Tetragonal Mo3Nb3CN5 from first principles

This crystal was modelled from Ta3Nb3CN5 (P4mm; itself made from NbN by substitution) by replacing Ta by Mo.

Method
The geometry is from PBEsol (Quantum ESPRESSO, 50 Ry cutoff) under symmetry constraints. Values from the machine-learned potential PET-OMat-S, r2SCAN (VASP) and rev-vdW-DF2 (VASP) follow a separate relaxation.

Computing times, on virtual CPUs of a shared server
Method | k-points | One run
PBEsol (Quantum ESPRESSO) | 11×11×3 | 1.8 min on 8 CPUs
rev-vdW-DF2 (VASP) | 11×11×3 | not given
r2SCAN (VASP) | 11×11×3 | not given
PET-OMat-S | n/a | under 1 s on 1 CPU
One run is the wall time to compute the 12-atom cell from scratch, at fixed geometry with those k-points, plus any analysis of its bands, orbitals and charges, which differs between methods.

A machine-learned potential finds that this structure, once disturbed, distorts and gains at least 15 meV per atom. The formation energy's elemental references include diamond-cubic C. The density of states is a broadened average over interpolated bands, and can be 20% or more from the value at the Fermi level itself.

Structure
The crystal is tetragonal (P4mm). Its primitive cell in extended XYZ format, in Å:
12
Lattice="3.0168 0 0 0 3.0168 0 0 0 13.4627" pbc="T T T"
C 0 0 9.11
N 0 0 0.26
N 1.508 1.508 2.042
N 0 0 4.64
N 1.508 1.508 6.626
N 1.508 1.508 11.081
Nb 1.508 1.508 4.282
Nb 0 0 6.88
Nb 0 0 11.338
Mo 0 0 2.381
Mo 1.508 1.508 8.841
Mo 1.508 1.508 13.295

Properties
Formation energy (eV/atom): PBEsol gives −0.752, PET-OMat-S gives −0.585, rev-vdW-DF2 gives −0.674
Volume per atom (Å³): PBEsol gives 10.21, PET-OMat-S gives 10.58, r2SCAN gives 10.61, rev-vdW-DF2 gives 10.53
Bulk modulus (GPa): PET-OMat-S gives 316
Density of states within 0.4 eV of E_F (states/eV per atom): PBEsol gives 0.43, r2SCAN gives 0.41, rev-vdW-DF2 gives 0.45

It has no band gap in PBEsol, and the states at the Fermi level are mainly Mo d and Nb d.

Stability
At 0 K, PET-OMat-S finds it unstable, with imaginary vibration in a supercell of 48 atoms (down to 196i cm⁻¹).